ZrV2N3 (P63/mcm)

This crystal was built from ZrMo2N3 (P63/mcm; itself made from MoN by substitution) by replacing Mo by V.

How was it computed?
PBEsol: plane-wave DFT (our DFT code), gave the structure
HSE06: hybrid DFT (our DFT code), relaxed for itself
PET-OMat-S: machine-learned potential, relaxed for itself

Computing times, on virtual CPUs of a shared AMD EPYC server
Method | k-points | One run
PBEsol (our DFT code) | 7×7×5 | 16 s on 1 CPU
r2SCAN (our DFT code) | 7×7×5 | 20 s on 1 CPU
MS-B86bl (VASP) | 7×7×5 | not given
HSE06 (our DFT code) | 7×7×5 | 44 s on 4 CPUs
HISS (our DFT code) | 7×7×5 | 41 s on 4 CPUs
PET-OMat-S | n/a | under 1 s on 1 CPU
PBEsol+DMFT (w2dynamics) | 10×10×8 | not given
One run is the wall time to compute the 12-atom cell from scratch, at fixed geometry with those k-points, plus any analysis of its bands, orbitals and charges, which differs between methods. DMFT's k-points and times are for primitive cells, which can have fewer atoms, and one run covers its bands and all the iterations of its loop.

HSE06 tends to make a metal's bands too wide and its moments too large, so a GGA is often nearer to measurement. The density of states is a broadened average over interpolated bands, and can be 20% or more from the value at the Fermi level itself.

What does the calculation predict?
Property | PBEsol | HSE06 | PET-OMat-S
Formation energy (eV/atom) | −1.205 | −1.072 | −1.068
Volume per atom (Å³) | 9.70 | 9.70 | 10.10
Bulk modulus (GPa) | 296 | 306 | 247
Density of states within 0.4 eV of E_F (states/eV per atom) | 0.60 | 0.39 | n/a
Shear modulus (GPa) | 172 | 127 | 147
Debye temperature from elasticity (K) | 785 | 680 | 730

It has no band gap in PBEsol, and the states at the Fermi level are mainly V d. It has none in HSE06 or HISS either. Dynamical mean-field theory (PBEsol+DMFT in w2dynamics; U = 5.8 eV and J = 0.64 eV on V d; a static U of 6 eV on N p) describes the paramagnet at 600 K. Such results depend on U and J, and some true Mott insulators stay metals. The paramagnet is a Fermi liquid. It has a mass enhancement of 1.8 and no large unscreened d moment.

What is known of its stability?
At 0 K, PBEsol finds an imaginary vibration in a supercell of 216 atoms, which may only come from too few k-points, though HSE06 finds no imaginary vibration at the zone centre.

Where are the atoms?
The crystal is hexagonal (P63/mcm). Its primitive cell in extended XYZ format, in Å:
12
Lattice="4.9755 0 0 -2.4878 4.3089 0 0 0 5.4271" pbc="T T T"
N 3.201 0 4.07
N 1.774 0 1.357
N 0.887 1.537 4.07
N -0.887 1.537 1.357
N -1.601 2.772 4.07
N 1.601 2.772 1.357
Zr 0 0 2.714
Zr 0 0 0
V 0 2.873 2.714
V 0 2.873 0
V 2.488 1.436 2.714
V 2.488 1.436 0